Computed properties of AgZn2AlTe4 (I-42m)

The starting structure is a calculated one, made by putting other elements into a structure from the Materials Project or the Crystallography Open Database and relaxing it with the learned potential PET-OMat.

How was it computed?
We optimised the atoms and lattice with plane-wave r2SCAN in our DFT code, keeping the symmetry. For comparison we relaxed it with the hybrid HSE06 (our DFT code) and PBEsol (our DFT code).

Computing times, on virtual CPUs of a shared AMD EPYC server
Method | k-points | One run
r2SCAN (our DFT code) | 9×9×9 | 4.3 min on 1 CPU
PBEsol (our DFT code) | 9×9×9 | 2.9 min on 1 CPU
MS-PBEl (VASP) | 9×9×9 | not given
r2SCAN+rVV10 (our DFT code) | 9×9×9 | 2.1 min on 1 CPU
DSH (VASP) | 5×5×5 | not given
HSE06 (our DFT code) | 9×9×9 | 1.9 min on 16 CPUs
HSE06 (VASP) | 5×5×5 | not given
One run is the wall time to compute the 8-atom cell from scratch, at fixed geometry with those k-points, plus any analysis of its bands, orbitals and charges, which differs between methods. One run of DSH (VASP) leaves out the run for its permittivity.

Spin-orbit coupling is left out of the properties listed below, though the crystal holds Te.

What does the calculation predict?
Property | Method and value
Band gap (eV) | r2SCAN gives 1.58, HSE06 gives 1.98, PBEsol gives 1.07
Formation energy (eV/atom) | r2SCAN gives −0.497, HSE06 gives −0.554, PBEsol gives −0.345
Volume per atom (Å³) | r2SCAN gives 29.63, HSE06 gives 29.90, PBEsol gives 28.89
Bulk modulus (GPa) | r2SCAN gives 49, PBEsol gives 50
Harmonic-mean electron mass (m_e) | r2SCAN gives 0.127
Harmonic-mean hole mass (m_e) | r2SCAN gives 0.29

In r2SCAN the gap is direct; the valence edge is mainly Te p; the conduction edge is mainly Zn s and Te s.

What is known of its stability?
At 0 K, PBEsol finds no imaginary vibration at the zone centre.

Where are the atoms?
The crystal is tetragonal (I-42m). Its primitive cell in extended XYZ format, in Å:
8
Lattice="-3.1154 3.1154 6.1065 3.1154 -3.1154 6.1065 3.1154 3.1154 -6.1065" pbc="T T T"
Al 0 0 6.106
Zn 3.115 0 3.053
Zn 0 3.115 3.053
Ag 0 0 0
Te 1.496 -1.496 4.544
Te 1.619 1.619 1.563
Te -1.496 1.496 4.544
Te 1.496 1.496 7.669